Crystal record: MgHg2Zn5Se8 (P3m1)

MgHg2Zn5Se8 was built from MgHg2Zn5S8 (P3m1; itself made from ZnS by substitution) by replacing S by Se.

The geometry is from r2SCAN (our DFT code, 500 eV cutoff) under symmetry constraints. Single-point runs followed with the hybrid HSE06 (VASP).

Computing times, on virtual CPUs of a shared AMD EPYC server
Method | k-points | One run
r2SCAN (our DFT code) | 7×7×1 | 98 s on 1 CPU
revTPSS (VASP) | 7×7×1 | not given
TASK (VASP) | 7×7×1 | not given
M06-2X (VASP) | 4×4×1 | not given
HSE06 (VASP) | 4×4×1 | not given
One run is the wall time to compute the 16-atom cell from scratch, at fixed geometry with those k-points, plus any analysis of its bands, orbitals and charges, which differs between methods.

Spin-orbit coupling is left out of the properties listed below, though the crystal holds Hg. For the thermal conductivity, force constants were fitted to randomly displaced supercells, with k-meshes of their own, for the phonons' Boltzmann equation with three-phonon, four-phonon and isotope scattering. The crystal is perfect, ordered and at its 0 K volume, and conduction and scattering by electrons are left out. With r2SCAN or PBEsol, half of about 90 measured crystals came within a fifth and nine in ten within a factor of 2, not counting the softest and most anharmonic, for which no value is given. Heat that tunnels between modes is added, by Wigner's formula. A random alloy can conduct several times less than an ordered one, and tens of times less if its masses differ widely.

Property | Method and value
Band gap (eV) | r2SCAN gives 0.60, HSE06 gives 1.10
Formation energy (eV/atom) | r2SCAN gives −0.750
Volume per atom (Å³) | r2SCAN gives 24.76
Mean lattice thermal conductivity at 300 K (W/(m K)) | r2SCAN gives 2.10

In r2SCAN the gap is direct; the valence edge is mainly Se p; the conduction edge is mainly Zn s, Hg s and Se s. M06-2X typically makes a semiconductor's gap 2.3 eV too wide. The hybrid M06-2X in the program VASP disagrees on the band gap, giving 3.74 eV. rVV10 in the program Quantum ESPRESSO disagrees on the band gap, giving 0.02 eV.

At 0 K, r2SCAN finds no imaginary vibration at the zone centre, though the machine-learned potential PET-OMAD-S+D3(BJ) finds a vibration that is very soft or unstable.

The crystal is trigonal (P3m1). Its primitive cell in POSCAR format:
MgHg2Zn5Se8
1.0
4.1071 0 0
-2.0535 3.5568 0
0 0 27.1177
Mg Se Zn Hg
1 8 5 2
Direct
0 0 0.2451
0.3333 0.6667 0.598
0 0 0.9737
0.6667 0.3333 0.2114
0 0 0.3402
0.6667 0.3333 0.8552
0.6667 0.3333 0.4588
0 0 0.7158
0.3333 0.6667 0.0925
0.6667 0.3333 0.1211
0.3333 0.6667 0.0022
0 0 0.8832
0.6667 0.3333 0.3689
0 0 0.6257
0.6667 0.3333 0.7579
0.3333 0.6667 0.5007